Relaxed structures from a DFT study of P on Y's site in Y3Al5O12 (Ia-3d)

They can include metastable forms and reference structures, such as a clean host or a free molecule. Learned potentials proposed many of the starting structures, and made any amorphous part.

A periodic cell (Al40O96PY23, charge +1, atomic moments summing to 0.7 μB), relaxed in r2SCAN:
160
Lattice="0 0 -12.0104 0 12.0104 0 12.0104 0 0" pbc="T T T"
Al 8.993 1.498 -12.009
Al 2.994 4.464 -11.961
Al 5.997 5.996 -12.001
Y 2.992 7.489 -11.999
Y 9.017 10.514 -12.008
Al 0.02 12.006 -11.995
Al 5.975 12.005 -11.992
O 0.592 7.775 -11.674
O 11.395 10.222 -11.652
O 5.336 1.77 -11.597
O 6.611 4.2 -11.632
O 1.784 11.645 -11.573
O 7.772 0.37 -11.384
O 4.216 5.599 -11.376
O 10.215 6.374 -11.409
O 9.585 2.648 -10.799
O 8.404 8.654 -10.794
O 3.615 9.369 -10.795
O 2.418 3.277 -10.715
Y 11.962 2.964 -10.563
Al 6.026 2.975 -10.509
Y 5.992 9.004 -10.506
Al 12.005 8.992 -10.533
O 11.614 0.721 -10.317
O 0.367 5.387 -10.228
O 6.372 6.608 -10.212
O 5.558 11.436 -10.192
O 8.64 4.797 -9.598
O 2.668 7.183 -9.618
O 9.437 10.828 -9.588
O 7.231 2.39 -9.36
O 4.81 3.555 -9.37
O 10.777 8.396 -9.392
O 1.215 9.422 -9.39
O 3.056 1.105 -9.178
Al 10.6 0.066 -9.068
Y 7.516 0.009 -9.005
Al 9.006 3.004 -9.012
Al 3.096 3.111 -8.976
Al 1.491 6.017 -9.024
Y 4.516 6.046 -8.995
Al 7.512 6.016 -8.996
Y 10.505 6.035 -9.028
Al 2.966 9.012 -9.013
Al 9.025 9.031 -9.013
Al 4.441 11.898 -8.909
O 10.806 3.611 -8.663
O 4.796 8.389 -8.63
O 7.225 9.639 -8.641
O 1.106 2.194 -8.479
P 1.609 0.645 -8.417
O 9.413 1.225 -8.396
O 2.597 4.773 -8.406
O 8.634 7.24 -8.391
O 3.358 10.703 -8.289
O 5.591 0.612 -7.778
O 6.379 5.396 -7.784
O 0.368 6.61 -7.799
O 11.86 11.678 -7.828
Y 0.06 9.007 -7.569
Y 6.05 3.033 -7.489
Al 6.013 9.01 -7.507
Al 11.875 3.036 -7.431
O 3.642 2.72 -7.2
O 8.415 3.379 -7.212
O 2.38 8.598 -7.19
O 9.646 9.42 -7.233
O 1.939 0.546 -6.838
O 10.228 5.638 -6.614
O 4.218 6.369 -6.602
O 7.772 11.66 -6.616
O 0.597 4.22 -6.379
O 6.612 7.795 -6.374
O 5.414 10.222 -6.364
O 11.366 1.802 -6.307
Y 8.964 1.517 -5.981
Al 3.151 1.59 -5.958
Y 3.008 4.544 -5.959
Al 9.005 4.525 -5.995
Al 6.014 6.015 -5.992
Al 12.008 6.03 -6.009
Al 3.004 7.495 -5.985
Y 9.023 7.522 -6.015
Y 3.027 10.457 -6.021
Al 8.971 10.509 -6.023
Al 6.006 12.006 -5.998
Al 11.886 0.007 -5.947
O 11.425 7.819 -5.659
O 0.606 10.297 -5.684
O 6.59 1.799 -5.63
O 5.408 4.23 -5.617
O 4.208 0.347 -5.385
O 7.795 5.654 -5.394
O 1.785 6.367 -5.385
O 10.182 11.643 -5.423
O 2.405 2.639 -4.787
O 9.6 3.389 -4.783
O 3.621 8.64 -4.792
O 8.388 9.382 -4.801
Al 6.005 3.017 -4.484
Y 11.997 3.041 -4.479
Al 0.004 9.046 -4.535
Y 6.014 9.001 -4.493
O 0.399 0.601 -4.265
O 11.634 5.409 -4.228
O 5.633 6.614 -4.205
O 6.371 11.418 -4.208
O 8.626 1.225 -3.61
O 3.372 4.789 -3.603
O 9.376 7.231 -3.616
O 2.634 10.789 -3.616
O 4.779 2.399 -3.371
O 7.213 3.615 -3.354
O 1.213 8.422 -3.404
O 10.79 9.633 -3.401
Al 7.498 0.012 -2.988
Y 10.493 0.008 -2.974
Al 2.999 3.012 -2.991
Al 8.994 3.013 -2.995
Y 1.496 6.014 -2.995
Al 4.504 6.003 -2.988
Y 7.505 6.017 -2.99
Al 10.504 6.015 -3.009
Al 3.001 9.002 -2.997
Al 9.008 9.015 -3.007
Al 1.495 11.994 -3.015
Y 4.505 11.984 -2.98
O 10.788 2.405 -2.648
O 1.208 3.624 -2.647
O 7.222 8.409 -2.624
O 4.791 9.607 -2.631
O 2.622 1.212 -2.416
O 9.374 4.799 -2.396
O 3.359 7.211 -2.4
O 8.634 10.803 -2.398
O 6.368 0.617 -1.768
O 5.63 5.389 -1.774
O 11.646 6.598 -1.796
O 0.335 11.406 -1.828
Y 5.99 2.994 -1.488
Al 11.996 3.026 -1.521
Y 0 9.017 -1.516
Al 6 9.004 -1.49
O 8.393 2.634 -1.214
O 3.576 3.361 -1.202
O 9.613 8.642 -1.222
O 2.399 9.347 -1.224
O 10.206 0.376 -0.627
O 1.784 5.592 -0.575
O 7.782 6.378 -0.595
O 4.218 11.626 -0.621
O 0.613 1.817 -0.421
O 11.381 4.21 -0.367
O 5.392 7.78 -0.364
O 6.592 10.225 -0.35
Y 2.919 1.443 -0.094
Y 8.993 4.512 -0.004
Al 12.004 6.002 -0.003
Al 9.004 7.515 -0.001
Al 2.993 10.488 -0.006

A periodic cell (Al20O48PY11, charge +2), relaxed in r2SCAN:
80
Lattice="6.0052 6.0052 -6.0052 6.0052 6.0052 6.0052 6.0052 -6.0052 -6.0052" pbc="T T T"
O 12.148 0.75 -9.862
Al 10.617 0.051 -9.063
O 9.434 1.191 -8.455
O 13.151 2.349 -8.406
Al 11.836 3.101 -7.404
O 8.421 3.298 -7.261
O 7.772 -0.409 -6.621
O 6.58 -4.241 -6.385
O 11.36 1.783 -6.352
O 12.585 4.237 -6.329
Al 8.983 -1.557 -6.012
Al 11.966 0.001 -5.961
Y 8.962 1.475 -6.006
Al 9.013 4.452 -6.047
Y 15.031 4.503 -5.961
Al 11.959 5.999 -5.981
O 6.566 1.751 -5.693
O 7.791 5.601 -5.683
O 10.226 -0.418 -5.47
O 13.782 6.328 -5.362
O 14.432 2.627 -4.824
O 9.611 3.347 -4.803
O 8.416 -2.726 -4.724
Y 6.016 -2.945 -4.541
Al 6.016 2.98 -4.531
Y 11.981 3.014 -4.49
O 12.429 0.59 -4.3
O 6.369 -0.615 -4.236
O 11.497 5.439 -4.203
O 8.657 1.162 -3.662
O 15.514 4.807 -3.611
O 4.776 2.358 -3.412
O 7.218 3.423 -3.369
O 13.23 8.394 -3.424
O 8.673 6.758 -3.26
Y 10.51 0.016 -3.051
Al 9.033 -2.84 -2.962
Y 4.482 -0.004 -3.037
Al 7.479 0.028 -3.019
Al 3.03 2.998 -3.027
Al 8.97 2.956 -3.014
Y 13.48 5.994 -3.021
Al 10.331 5.832 -2.919
O 4.791 -2.381 -2.677
O 10.827 2.275 -2.657
O 13.225 3.618 -2.669
P 7.243 6.736 -2.518
O 8.609 -1.185 -2.383
O 2.602 1.204 -2.426
O 9.479 4.524 -2.234
O 6.002 5.713 -1.889
O 6.353 0.586 -1.791
O 11.537 6.587 -1.83
Y 6.065 2.878 -1.561
Al 12 2.976 -1.531
Y 12.031 8.975 -1.541
O 9.621 8.671 -1.277
O 8.372 2.492 -1.191
O 3.616 3.372 -1.243
O 7.829 6.531 -0.913
O 4.222 -0.412 -0.656
O 10.284 0.336 -0.485
O 11.441 4.186 -0.366
Y 2.933 1.426 -0.12
Y 9.004 4.414 -0.069
Al 9.014 1.443 0.042
Al 11.98 5.986 -0.039
Al 9.075 7.544 -0.043
O 6.596 4.236 0.281
O 5.337 1.76 0.377
O 11.445 10.225 0.35
O 10.162 6.321 0.555
O 9.68 2.587 1.209
Al 6.006 2.992 1.443
O 8.641 4.756 2.356
O 4.759 3.525 2.58
Al 7.518 5.97 2.941
Al 9.01 2.981 2.971
O 6.328 5.347 4.085
Al 6.101 5.925 5.834

A periodic cell (Al20O48PY11, charge +2), relaxed in r2SCAN:
80
Lattice="6.0052 6.0052 -6.0052 6.0052 6.0052 6.0052 6.0052 -6.0052 -6.0052" pbc="T T T"
O 11.553 0.778 -10.439
Al 10.592 0.102 -9.197
O 9.421 1.186 -8.422
O 13.071 2.25 -8.434
Al 11.782 3.052 -7.404
O 8.395 3.307 -7.237
O 7.752 -0.43 -6.594
O 6.632 -4.199 -6.475
O 11.375 1.708 -6.343
O 12.539 4.199 -6.34
Al 8.957 -1.576 -5.984
Y 8.922 1.466 -5.98
Al 8.966 4.464 -6.008
Y 15.002 4.517 -5.974
Al 11.931 5.984 -5.974
Al 11.888 0.003 -5.793
O 6.554 1.751 -5.686
O 7.762 5.622 -5.582
O 10.178 -0.425 -5.425
O 13.752 6.312 -5.346
O 14.416 2.651 -4.786
O 9.591 3.337 -4.797
O 8.406 -2.768 -4.712
Y 5.945 -3.042 -4.581
Al 5.98 2.977 -4.53
Y 11.955 3.019 -4.477
O 6.356 -0.633 -4.227
O 12.385 0.607 -4.194
O 11.49 5.413 -4.19
O 8.633 1.159 -3.629
O 15.475 4.8 -3.576
O 4.753 2.344 -3.407
O 7.186 3.389 -3.374
O 13.205 8.402 -3.414
O 8.755 6.844 -3.142
Al 9.061 -2.84 -2.981
Y 4.481 -0.038 -3.021
Al 7.458 0.003 -3.015
Al 3.021 3.019 -3.003
Al 8.933 2.97 -3.001
Y 13.484 6.002 -2.989
Al 14.978 8.985 -3.022
Y 10.471 0.057 -2.925
Al 10.37 5.808 -2.886
O 4.759 -2.412 -2.679
O 13.21 3.644 -2.68
O 10.778 2.355 -2.646
O 8.568 -1.225 -2.384
O 2.612 1.21 -2.418
O 9.366 4.588 -2.226
O 6.237 5.838 -2.216
P 7.483 6.758 -2.237
O 6.338 0.563 -1.774
O 11.541 6.573 -1.799
Y 6.043 2.84 -1.566
Al 11.992 3.016 -1.545
Y 12.033 9.011 -1.519
O 9.585 8.66 -1.259
O 8.321 2.524 -1.18
O 3.617 3.38 -1.226
O 7.881 6.567 -0.736
O 4.189 -0.42 -0.638
O 10.169 0.339 -0.647
O 11.388 4.183 -0.367
Y 2.906 1.421 -0.141
Al 8.964 1.443 0.029
Y 8.999 4.414 -0.032
Al 11.982 5.967 -0.008
Al 9.171 7.593 0.075
O 6.539 4.285 0.255
O 5.335 1.758 0.392
O 11.365 10.2 0.354
O 10.189 6.311 0.609
O 9.558 2.629 1.196
Al 5.992 3.003 1.446
O 8.595 4.771 2.388
O 4.768 3.547 2.598
Al 7.492 5.976 3.033
O 6.316 5.359 4.185
Al 6.015 5.99 5.988

A periodic cell (Al20O48PY11, charge +2), relaxed in r2SCAN:
80
Lattice="6.0052 6.0052 -6.0052 6.0052 6.0052 6.0052 6.0052 -6.0052 -6.0052" pbc="T T T"
O 12.339 0.596 -9.41
Al 10.605 -0.067 -8.822
O 9.466 1.222 -8.468
O 13.314 2.566 -8.478
Al 11.881 3.115 -7.416
O 8.446 3.342 -7.257
O 7.788 -0.35 -6.645
O 11.397 1.763 -6.413
O 6.557 -4.211 -6.317
O 12.599 4.262 -6.336
Al 8.975 -1.51 -6.015
Y 8.956 1.522 -5.979
Al 9.017 4.506 -6.044
Y 15.052 4.557 -5.951
Al 11.802 -0.088 -5.936
O 6.563 1.803 -5.679
O 7.781 5.647 -5.643
O 13.809 6.383 -5.389
O 10.12 -0.379 -5.269
O 14.408 2.641 -4.852
O 9.633 3.4 -4.809
O 8.418 -2.651 -4.726
Y 6.031 -2.825 -4.551
Al 6.009 3.031 -4.513
Y 11.994 3.025 -4.502
O 12.422 0.611 -4.338
O 6.375 -0.546 -4.249
O 11.565 5.469 -4.224
O 8.645 1.264 -3.649
O 15.475 4.824 -3.623
O 4.753 2.402 -3.414
O 7.207 3.484 -3.36
O 8.932 7.024 -3.367
O 13.274 8.399 -3.401
Al 3.046 -3.01 -3.032
Al 9.112 -2.701 -2.994
Y 4.492 0.056 -3.016
Al 7.489 0.109 -3.018
Y 10.508 0.118 -3.015
Al 8.958 3.04 -3.014
Al 15.01 3.01 -3.022
Y 13.523 6.039 -3.036
Al 10.434 5.884 -2.945
O 4.838 -2.366 -2.683
O 13.218 3.636 -2.682
O 10.832 2.349 -2.646
P 7.572 7.012 -2.6
O 8.652 -1.078 -2.383
O 2.582 1.215 -2.447
O 9.462 4.648 -2.279
O 6.351 0.625 -1.791
O 11.583 6.646 -1.833
Y 6.034 3.025 -1.533
Al 12.023 3.004 -1.521
O 5.406 5.202 -1.514
Y 12.064 9.012 -1.538
O 9.645 8.738 -1.276
O 8.402 2.567 -1.193
O 3.489 3.333 -1.221
O 7.813 6.564 -1.125
O 4.228 -0.362 -0.652
O 10.31 0.377 -0.517
O 11.463 4.244 -0.385
Y 2.955 1.471 -0.093
Y 9.017 4.439 -0.065
Al 11.997 6.046 -0.06
Al 9.083 7.599 -0.069
Al 5.983 0.042 0
Al 9.046 1.489 0.021
O 11.456 10.277 0.349
O 5.354 1.808 0.386
O 6.697 4.261 0.402
O 10.141 6.359 0.508
O 9.725 2.625 1.194
Al 6.058 3 1.472
O 8.694 4.774 2.357
O 4.823 3.58 2.591
Al 7.53 5.977 2.883
O 6.363 5.376 4.059
Al 6.117 5.935 5.764

A periodic cell (Al20O48PY11, charge +2), relaxed in HSE06:
80
Lattice="6.0052 6.0052 -6.0052 6.0052 6.0052 6.0052 6.0052 -6.0052 -6.0052" pbc="T T T"
O 12.086 0.357 -10.026
Al 10.58 -0.065 -8.879
O 13.235 2.655 -8.655
O 9.45 1.215 -8.47
Al 12.001 3.046 -7.51
O 8.426 3.33 -7.261
O 7.804 -0.315 -6.637
O 6.597 -4.28 -6.355
O 11.388 1.811 -6.402
O 12.575 4.252 -6.34
Al 9.145 4.41 -6.116
Al 8.995 -1.479 -6.006
Y 9.026 1.502 -6.026
Y 14.959 4.544 -6.009
O 6.605 1.856 -5.65
O 7.704 5.472 -5.575
O 13.752 6.402 -5.394
O 10.179 -0.35 -5.348
O 8.457 -2.693 -4.8
O 14.454 2.681 -4.808
O 9.63 3.403 -4.769
Al 5.925 3.076 -4.603
Y 6.058 -2.897 -4.475
Y 12.066 2.973 -4.528
O 12.37 0.646 -4.264
O 6.422 -0.552 -4.215
O 11.56 5.463 -4.221
P 7.439 5.597 -4.016
O 8.603 1.333 -3.613
O 7.202 4.125 -3.569
O 15.434 4.837 -3.642
O 8.676 6.396 -3.596
O 4.876 2.501 -3.356
O 13.209 8.391 -3.374
Y 4.516 0.012 -3.059
Y 10.511 0.014 -3.125
Al 7.483 0.123 -2.975
Al 15.025 3.063 -3.044
Y 13.501 6.039 -3.037
Al 8.894 -2.754 -2.931
Al 9.222 2.93 -2.913
Al 10.42 5.805 -2.934
O 13.226 3.641 -2.657
O 4.783 -2.349 -2.647
O 10.903 2.265 -2.628
O 2.637 1.243 -2.457
O 8.654 -1.05 -2.374
O 9.615 4.509 -2.193
O 6.315 0.646 -1.775
O 11.551 6.623 -1.827
O 5.544 5.277 -1.638
Y 11.966 8.951 -1.556
Al 12.044 3.012 -1.494
Y 5.992 3.068 -1.432
O 8.313 2.604 -1.257
O 9.558 8.664 -1.266
O 3.546 3.385 -1.239
O 4.167 -0.317 -0.636
O 10.187 0.411 -0.574
O 7.809 6.358 -0.468
Al 11.903 -0.007 -0.305
O 11.531 4.222 -0.329
Y 2.976 1.551 -0.186
Al 5.962 0.03 0.008
Al 8.953 1.533 0.004
Y 8.976 4.535 -0.021
Al 6.056 6.016 -0.036
Al 12.014 6.027 -0.009
Al 9.004 7.516 -0.026
O 11.367 10.283 0.261
O 5.287 1.813 0.373
O 6.61 4.19 0.433
O 10.257 6.411 0.601
O 9.657 2.624 1.191
Al 5.965 2.981 1.515
O 8.665 4.797 2.379
O 4.705 3.52 2.63
Al 7.523 6.02 2.893
Al 9.031 3.002 2.961
O 6.354 5.389 4.077

A periodic cell (Al20O48PY11, charge +1, net moment 1 μB), relaxed in HSE06:
80
Lattice="6.0052 6.0052 -6.0052 6.0052 6.0052 6.0052 6.0052 -6.0052 -6.0052" pbc="T T T"
O 11.609 0.717 -10.335
Al 10.61 0.06 -9.075
Al 9.031 -2.978 -9.024
O 13.121 2.191 -8.481
O 9.402 1.202 -8.42
Al 11.866 3.017 -7.428
O 8.425 3.332 -7.237
O 7.783 -0.41 -6.601
O 6.633 -4.195 -6.445
O 12.588 4.205 -6.37
O 11.355 1.778 -6.311
Al 8.973 -1.559 -5.987
Al 11.877 -0.018 -5.959
Y 8.959 1.484 -5.984
Al 9.006 4.492 -6.025
Y 15.045 4.536 -5.971
Al 6.044 6 -5.996
O 6.587 1.77 -5.686
O 7.81 5.657 -5.596
O 10.185 -0.417 -5.41
O 13.787 6.348 -5.381
O 14.433 2.65 -4.808
O 9.607 3.369 -4.801
O 8.426 -2.748 -4.738
Y 5.971 -3.07 -4.564
Al 6.009 2.983 -4.525
Y 11.987 3.024 -4.497
O 12.405 0.58 -4.274
O 6.377 -0.618 -4.229
O 11.561 5.425 -4.207
O 8.671 1.169 -3.632
O 15.452 4.814 -3.598
O 4.771 2.376 -3.401
O 7.214 3.397 -3.375
O 13.237 8.404 -3.406
O 9.064 7.098 -3.164
Y 4.513 -0.015 -3.023
Al 7.5 0.007 -3.022
Y 10.514 0.041 -2.976
Al 8.965 3.001 -3.015
Y 13.526 6.012 -3.008
Al 10.451 5.877 -2.913
O 4.813 -2.418 -2.676
O 10.809 2.376 -2.661
O 13.226 3.638 -2.674
O 8.614 -1.237 -2.422
O 2.627 1.215 -2.437
P 7.624 6.65 -2.405
O 9.371 4.684 -2.29
O 6.376 0.597 -1.795
O 5.866 5.667 -1.834
O 11.621 6.582 -1.798
Y 6.065 2.96 -1.565
Al 12.013 3.016 -1.54
Y 12.067 9.039 -1.521
O 8.381 2.579 -1.196
O 3.612 3.387 -1.234
O 9.667 8.728 -1.216
O 7.953 6.549 -0.831
O 4.23 -0.391 -0.651
O 10.21 0.355 -0.642
O 11.406 4.189 -0.365
Y 2.94 1.447 -0.152
Al 5.978 0.004 0
Al 9.004 1.471 0.005
Y 9.027 4.448 -0.042
Al 12.018 5.982 -0.012
Al 9.177 7.602 0.03
O 6.611 4.259 0.305
O 5.368 1.783 0.366
O 11.421 10.22 0.361
O 10.213 6.339 0.597
O 9.604 2.642 1.186
Al 6.035 3 1.449
O 8.652 4.779 2.386
O 4.814 3.558 2.596
Al 9.01 2.983 2.983
Al 3.108 3.106 3.015
Al 7.511 5.983 2.977
O 6.351 5.383 4.16

A periodic cell (Al20O48PY11), relaxed in HSE06:
80
Lattice="6.0052 6.0052 -6.0052 6.0052 6.0052 6.0052 6.0052 -6.0052 -6.0052" pbc="T T T"
O 11.518 0.706 -10.32
Al 10.584 -0.006 -9.024
O 13.263 2.277 -8.528
O 9.38 1.194 -8.424
Al 11.953 2.985 -7.464
O 8.424 3.33 -7.235
O 7.789 -0.41 -6.603
O 6.615 -4.211 -6.429
O 11.387 1.739 -6.368
O 12.599 4.192 -6.372
Al 8.971 -1.562 -5.985
Al 11.828 -0.078 -5.991
Al 6.019 -0.03 -6.013
Y 8.966 1.476 -5.996
Al 9.007 4.489 -6.025
Y 15.042 4.535 -5.961
Al 6.026 5.997 -5.968
O 6.593 1.769 -5.679
O 7.803 5.649 -5.588
O 13.788 6.361 -5.396
O 10.148 -0.422 -5.325
O 14.412 2.626 -4.817
O 9.62 3.355 -4.814
O 8.421 -2.742 -4.748
Y 5.968 -3.092 -4.545
Al 6.008 2.976 -4.516
Y 11.994 2.987 -4.515
O 12.398 0.564 -4.29
O 6.376 -0.61 -4.226
O 11.597 5.421 -4.228
O 8.663 1.182 -3.629
O 15.395 4.789 -3.621
O 4.758 2.381 -3.4
O 7.215 3.398 -3.372
O 13.232 8.395 -3.393
O 9.224 7.153 -3.214
Al 9.093 -2.899 -2.982
Y 4.514 -0.011 -3.018
Al 7.5 0.015 -3.018
Y 10.508 0.028 -2.983
Al 8.967 2.999 -3.016
Al 15.008 3.007 -3.023
Y 13.532 6.008 -3.017
Al 15.021 8.978 -3.02
Al 10.507 5.88 -2.929
O 4.832 -2.446 -2.663
O 10.812 2.35 -2.667
O 13.202 3.618 -2.68
P 7.752 6.622 -2.556
O 8.622 -1.219 -2.417
O 2.613 1.199 -2.442
O 9.447 4.67 -2.315
O 6.368 0.586 -1.797
O 11.652 6.572 -1.79
O 5.5 5.346 -1.681
Y 6.018 3.06 -1.556
Al 12.001 3.001 -1.537
Y 12.059 9.038 -1.514
O 8.39 2.596 -1.202
O 3.537 3.341 -1.228
O 9.691 8.743 -1.195
O 7.974 6.545 -0.899
O 4.227 -0.389 -0.645
O 10.205 0.354 -0.645
O 11.417 4.179 -0.355
Y 2.941 1.446 -0.132
Y 9.021 4.467 -0.062
Al 5.987 0.009 -0.016
Al 9.007 1.482 0
Al 9.149 7.586 0.002
O 5.365 1.794 0.36
O 6.648 4.247 0.357
O 11.422 10.219 0.375
O 10.214 6.344 0.592
O 9.593 2.659 1.181
Al 6.033 2.991 1.464
O 8.666 4.772 2.402
O 4.814 3.565 2.607
Al 7.502 5.967 2.967
O 6.348 5.376 4.164

A periodic cell (Al20O48PY11, charge +2), relaxed in DD-RSH-CAM:
80
Lattice="6.0052 6.0052 -6.0052 6.0052 6.0052 6.0052 6.0052 -6.0052 -6.0052" pbc="T T T"
O 12.096 0.337 -10.022
Al 10.582 -0.067 -8.876
O 13.235 2.693 -8.656
O 9.451 1.211 -8.486
Al 12 3.054 -7.511
O 8.451 3.328 -7.258
O 7.808 -0.307 -6.625
O 6.59 -4.28 -6.355
O 11.408 1.816 -6.403
O 12.559 4.251 -6.336
Al 9.141 4.411 -6.11
Al 8.995 -1.475 -6.007
Y 9.027 1.503 -6.028
Y 14.959 4.545 -6.005
O 6.586 1.859 -5.656
O 7.701 5.471 -5.576
O 10.173 -0.345 -5.355
O 13.753 6.398 -5.404
O 8.463 -2.684 -4.803
O 14.473 2.686 -4.808
O 9.62 3.4 -4.771
Al 5.918 3.078 -4.608
Y 6.066 -2.887 -4.477
Y 12.072 2.968 -4.527
O 12.371 0.634 -4.263
O 6.42 -0.535 -4.213
O 11.56 5.472 -4.219
P 7.432 5.582 -4.032
O 8.606 1.333 -3.594
O 7.184 4.125 -3.589
O 15.431 4.837 -3.621
O 8.662 6.352 -3.6
O 4.88 2.518 -3.354
O 13.2 8.402 -3.367
Y 4.514 0.01 -3.061
Y 10.515 0.016 -3.137
Al 7.483 0.125 -2.974
Al 15.027 3.065 -3.042
Y 13.498 6.042 -3.039
Al 8.893 -2.738 -2.929
Al 9.236 2.919 -2.901
Al 10.421 5.788 -2.937
O 4.787 -2.36 -2.654
O 13.228 3.624 -2.661
O 10.909 2.266 -2.628
O 2.643 1.24 -2.466
O 8.663 -1.04 -2.385
O 9.626 4.496 -2.199
O 6.312 0.63 -1.779
O 11.548 6.604 -1.831
O 5.541 5.29 -1.632
Y 11.955 8.941 -1.559
Al 12.049 3.008 -1.496
Y 5.992 3.075 -1.431
O 9.543 8.67 -1.263
O 8.327 2.6 -1.249
O 3.536 3.385 -1.234
O 4.16 -0.316 -0.618
O 10.187 0.411 -0.549
O 7.812 6.361 -0.441
Al 11.899 -0.006 -0.312
O 11.555 4.215 -0.329
Y 2.973 1.555 -0.192
Al 5.96 0.03 0.007
Al 8.951 1.531 0.011
Y 8.972 4.535 -0.021
Al 6.062 6.018 -0.036
Al 12.013 6.023 -0.011
Al 9.007 7.518 -0.024
O 11.374 10.28 0.251
O 5.305 1.816 0.366
O 6.597 4.188 0.433
O 10.257 6.405 0.585
O 9.628 2.636 1.19
Al 5.965 2.98 1.514
O 8.663 4.802 2.393
O 4.704 3.506 2.63
Al 7.524 6.022 2.895
Al 9.034 3.005 2.963
O 6.35 5.409 4.075

A periodic cell (Al20O48PY11, charge +1, net moment 1 μB), relaxed in DD-RSH-CAM:
80
Lattice="6.0052 6.0052 -6.0052 6.0052 6.0052 6.0052 6.0052 -6.0052 -6.0052" pbc="T T T"
O 11.586 0.706 -10.352
Al 10.609 0.072 -9.078
O 13.095 2.187 -8.472
O 9.396 1.206 -8.439
Al 11.854 3.016 -7.42
O 8.441 3.33 -7.234
O 7.78 -0.406 -6.578
O 6.623 -4.195 -6.444
O 12.564 4.204 -6.365
O 11.354 1.786 -6.294
Al 8.969 -1.561 -5.99
Al 11.861 -0.02 -5.957
Y 8.95 1.487 -5.978
Al 9.004 4.494 -6.024
Y 15.055 4.534 -5.965
Al 6.042 5.998 -5.995
Al 11.982 6.006 -6.002
O 6.572 1.777 -5.688
O 7.804 5.654 -5.618
O 10.179 -0.418 -5.429
O 13.799 6.338 -5.389
O 14.46 2.655 -4.808
O 9.591 3.368 -4.804
O 8.444 -2.756 -4.741
Y 5.957 -3.085 -4.566
Al 6.013 2.986 -4.521
Y 11.979 3.031 -4.496
O 12.401 0.556 -4.277
O 6.372 -0.601 -4.224
O 11.556 5.448 -4.2
O 8.674 1.166 -3.621
O 15.454 4.818 -3.575
O 4.779 2.392 -3.394
O 7.221 3.378 -3.373
O 13.239 8.424 -3.404
O 9.042 7.094 -3.123
Y 4.508 -0.017 -3.027
Al 7.501 0.003 -3.025
Y 10.514 0.057 -2.962
Al 3.03 3.03 -3.019
Al 8.971 3.001 -3.016
Y 13.522 6.014 -3.004
Al 10.445 5.881 -2.905
O 4.814 -2.43 -2.676
O 10.821 2.373 -2.667
O 13.218 3.628 -2.679
O 2.628 1.209 -2.454
O 8.618 -1.24 -2.447
P 7.616 6.686 -2.375
O 9.413 4.654 -2.296
O 6.374 0.575 -1.8
O 5.879 5.736 -1.838
O 11.622 6.564 -1.794
Y 6.081 2.927 -1.563
Al 12.011 3.014 -1.539
Y 12.077 9.047 -1.52
O 8.39 2.574 -1.193
O 3.59 3.379 -1.23
O 9.662 8.738 -1.214
O 7.975 6.556 -0.836
O 4.225 -0.384 -0.634
O 10.202 0.347 -0.639
O 11.426 4.179 -0.354
Y 2.924 1.446 -0.173
Y 9.039 4.445 -0.061
Al 9.006 1.469 0.004
Al 12.017 5.981 -0.009
Al 9.185 7.606 0.027
O 6.59 4.254 0.289
O 5.399 1.782 0.358
O 11.438 10.217 0.36
O 10.211 6.338 0.585
O 9.588 2.649 1.177
Al 6.04 2.999 1.446
O 8.653 4.781 2.395
O 4.822 3.539 2.593
Al 9.01 2.987 2.98
Al 3.127 3.115 3.008
Al 7.511 5.981 2.972
O 6.348 5.391 4.153

A periodic cell (Al20O48PY11), relaxed in DD-RSH-CAM:
80
Lattice="6.0052 6.0052 -6.0052 6.0052 6.0052 6.0052 6.0052 -6.0052 -6.0052" pbc="T T T"
O 11.51 0.686 -10.317
Al 10.573 -0.008 -9.022
O 13.272 2.293 -8.513
O 9.37 1.193 -8.441
Al 11.952 2.983 -7.456
O 8.443 3.326 -7.235
O 7.785 -0.407 -6.582
O 6.601 -4.214 -6.426
O 11.398 1.733 -6.365
O 12.58 4.187 -6.362
Al 8.962 -1.565 -5.985
Al 11.792 -0.092 -5.983
Al 6.018 -0.032 -6.009
Y 8.953 1.477 -5.992
Al 9.009 4.488 -6.029
Y 15.05 4.538 -5.953
Al 6.025 5.992 -5.961
O 6.578 1.776 -5.683
O 7.802 5.645 -5.617
O 13.793 6.358 -5.408
O 10.131 -0.424 -5.326
O 8.437 -2.753 -4.751
O 14.434 2.628 -4.819
O 9.607 3.35 -4.822
Y 5.955 -3.111 -4.544
Al 6.01 2.979 -4.514
Y 11.99 2.984 -4.515
O 12.387 0.543 -4.29
O 6.372 -0.593 -4.222
O 11.593 5.447 -4.224
O 8.664 1.181 -3.615
O 15.382 4.79 -3.609
O 4.761 2.398 -3.396
O 7.219 3.377 -3.372
O 13.231 8.41 -3.39
O 9.224 7.16 -3.182
Al 9.109 -2.888 -2.986
Y 4.511 -0.011 -3.021
Al 7.5 0.013 -3.018
Y 10.506 0.04 -2.969
Al 8.969 2.998 -3.017
Al 15.007 3.008 -3.024
Y 13.525 6.011 -3.017
Al 15.022 8.977 -3.024
Al 10.505 5.882 -2.923
O 4.839 -2.466 -2.662
O 10.822 2.351 -2.671
O 13.193 3.602 -2.686
O 2.612 1.193 -2.461
P 7.773 6.677 -2.531
O 8.628 -1.217 -2.441
O 9.473 4.653 -2.329
O 6.364 0.564 -1.801
O 11.656 6.549 -1.785
O 5.474 5.352 -1.674
Y 6.021 3.07 -1.559
Al 11.999 2.996 -1.535
Y 12.068 9.052 -1.514
O 8.4 2.596 -1.202
O 3.512 3.339 -1.227
O 9.698 8.762 -1.189
O 8.022 6.564 -0.915
O 4.223 -0.382 -0.632
O 10.199 0.35 -0.634
O 11.433 4.167 -0.344
Y 2.927 1.447 -0.155
Y 9.03 4.464 -0.083
Al 5.986 0.011 -0.018
Al 9.006 1.484 -0.003
Al 9.17 7.597 0.001
O 5.39 1.801 0.345
O 6.629 4.247 0.355
O 11.441 10.218 0.374
O 10.215 6.343 0.583
O 9.58 2.662 1.175
Al 6.036 2.988 1.463
O 8.669 4.773 2.412
O 4.82 3.548 2.605
Al 7.5 5.963 2.96
O 6.345 5.382 4.155
